Relaxed structures: Cs6OBr4

Biaxial strain was applied to Cs6OBr4 in the (10-10) plane. Positive strain is tensile. The atoms and the rest of the lattice relaxed, so that the only stress is the imposed one.

Cs6OBr4 (R-3c), relaxed in PBEsol (VASP):
{"group": "R-3c", "cell": {"a": 13.568, "c": 17.223}, "sites": [["Br", "6a", 0, 0, 0.25], ["Br", "18e", 0, 0.3799, 0.75], ["Cs", "36f", 0.0298, 0.184, 0.9039], ["O", "6b", 0, 0, 0]]}

Cs6OBr4 (R-3c), relaxed in SCAN (VASP):
{"group": "R-3c", "cell": {"a": 13.694, "c": 17.458}, "sites": [["Br", "6a", 0, 0, 0.25], ["Br", "18e", 0, 0.3763, 0.75], ["Cs", "36f", 0.0279, 0.1836, 0.904], ["O", "6b", 0, 0, 0]]}

Cs6OBr4 (R-3c), -0.75% biaxial strain in the (10-10) plane, relaxed in PBEsol (VASP):
{"group": "C2/c", "cell": {"a": 13.846, "b": 13.466, "c": 9.729, "beta": 91.24}, "sites": [["Br", "4e", 0, 0.1298, 0.25], ["Br", "4e", 0, 0.2507, 0.75], ["Br", "8f", 0.1899, 0.4393, 0.13], ["Cs", "8f", 0.0764, 0.3574, 0.4418], ["Cs", "8f", 0.1384, 0.0801, 0.5661], ["Cs", "8f", 0.2452, 0.3129, 0.7798], ["O", "4d", 0.25, 0.25, 0.5]]}

Cs6OBr4 (R-3c), -1.5% biaxial strain in the (10-10) plane, relaxed in PBEsol (VASP):
{"group": "C2/c", "cell": {"a": 13.795, "b": 13.364, "c": 9.751, "beta": 90.51}, "sites": [["Br", "4e", 0, 0.1298, 0.25], ["Br", "4e", 0, 0.2517, 0.75], ["Br", "8f", 0.1899, 0.4385, 0.1299], ["Cs", "8f", 0.0762, 0.3581, 0.4418], ["Cs", "8f", 0.1377, 0.0794, 0.5658], ["Cs", "8f", 0.2445, 0.3136, 0.7793], ["O", "4d", 0.25, 0.25, 0.5]]}

Cs6OBr4 (R-3c), -2.25% biaxial strain in the (10-10) plane, relaxed in PBEsol (VASP):
{"group": "C2/c", "cell": {"a": 13.744, "b": 13.262, "c": 9.778, "beta": 90.23}, "sites": [["Br", "4e", 0, 0.1302, 0.75], ["Br", "4e", 0, 0.2529, 0.25], ["Br", "8f", 0.1899, 0.4377, 0.8703], ["Cs", "8f", 0.076, 0.3589, 0.5581], ["Cs", "8f", 0.1369, 0.0789, 0.4346], ["Cs", "8f", 0.2438, 0.3144, 0.2211], ["O", "4d", 0.25, 0.25, 0.5]]}

Cs6OBr4 (R-3c), -2.25% biaxial strain in the (10-10) plane, relaxed in SCAN (VASP):
{"group": "C2/c", "cell": {"a": 13.927, "b": 13.371, "c": 9.894, "beta": 90.08}, "sites": [["Br", "4e", 0, 0.1276, 0.75], ["Br", "4e", 0, 0.2554, 0.25], ["Br", "8f", 0.1897, 0.4357, 0.874], ["Cs", "8f", 0.0764, 0.3588, 0.5606], ["Cs", "8f", 0.137, 0.0793, 0.4329], ["Cs", "8f", 0.2436, 0.3166, 0.2222], ["O", "4d", 0.25, 0.25, 0.5]]}

Cs6OBr4 (R-3c), -2.25% biaxial strain in the (10-10) plane, other dimensions held, relaxed in PBEsol (VASP):
{"group": "C2/c", "cell": {"a": 13.687, "b": 13.262, "c": 9.636, "beta": 90.71}, "sites": [["Br", "4e", 0, 0.1292, 0.25], ["Br", "4e", 0, 0.2517, 0.75], ["Br", "8f", 0.1895, 0.4382, 0.1288], ["Cs", "8f", 0.0753, 0.3587, 0.4409], ["Cs", "8f", 0.1374, 0.0785, 0.5663], ["Cs", "8f", 0.2449, 0.3141, 0.7813], ["O", "4d", 0.25, 0.25, 0.5]]}
